Crystal record: SrAg2GaGe (Imm2)

SrAg2GaGe was derived from SrZn2GaGe (Imm2) by replacing Zn by Ag.

r2SCAN: meta-GGA DFT (our DFT code), gave the structure
PBEsol: plane-wave DFT (our DFT code), relaxed for itself

Computing times, on virtual CPUs of a shared Intel Xeon server
Method | k-points | One run
r2SCAN (our DFT code) | 10×10×10 | 4.9 min on 1 CPU
PBEsol (our DFT code) | 10×10×10 | 2.8 min on 1 CPU
r2SCAN-L (VASP) | 10×10×10 | not given
r2SCAN+rVV10 (VASP) | 10×10×10 | not given
HSE06 (our DFT code) | 8×8×8 | 3.3 min on 6 CPUs
HISS (our DFT code) | 8×8×8 | 3.2 min on 6 CPUs
One run is the wall time to compute the 5-atom cell from scratch, at fixed geometry with those k-points, plus any analysis of its bands, orbitals and charges, which differs between methods.

The plasma energy is the unscreened one, from the bands' slopes on the Fermi surface, which was sampled on a fine grid of its own, and not on the k-mesh. It is not the plasmon's energy, which is shifted by transitions between bands. Among metals that have been measured, Drude fits to optical data mostly come within 10% of such values for simple and noble metals. They are up to about 40% lower for transition metals and their compounds, and lower still for strongly correlated ones. The mean over directions is a root mean square. The resistivity is only the part that phonons cause in a perfect, ordered crystal, by the Boltzmann equation with harmonic phonons and no thermal expansion. In tests, half of 74 compounds measured 1.1 to 2 times r2SCAN's value, or 1.2 to 2.1 times PBEsol's, in part from their defects. A quarter measured more, carbides often several times as much, and a few about a third less than was computed. The mean over directions is the inverse of the mean conductivity, and is near a polycrystal's value.

Formation energy (eV/atom): r2SCAN gives −0.337, PBEsol gives −0.342
Volume per atom (Å³): r2SCAN gives 21.79, PBEsol gives 21.14
Resistivity from phonons at 300 K (mean over directions), in μΩ cm: PBEsol gives 35.9
Drude plasma energy (mean over directions), in eV: r2SCAN gives 4.66, PBEsol gives 4.81

It has no band gap in r2SCAN. It has none in HSE06 or HISS either.

At 0 K, PBEsol finds no imaginary vibration in a supercell of 135 atoms.

data_SrAg2GaGe
_symmetry_space_group_name_H-M 'Imm2'
_symmetry_Int_Tables_number 44
_cell_length_a 4.254
_cell_length_b 4.516
_cell_length_c 11.346
_cell_angle_alpha 90
_cell_angle_beta 90
_cell_angle_gamma 90
loop_
_atom_site_label
_atom_site_fract_x
_atom_site_fract_y
_atom_site_fract_z
Ag1 0 0 0.6106
Ag2 0 0.5 0.2662
Ga1 0.5 0 0.2452
Ge1 0 0 0.3817
Sr1 0 0 0.9973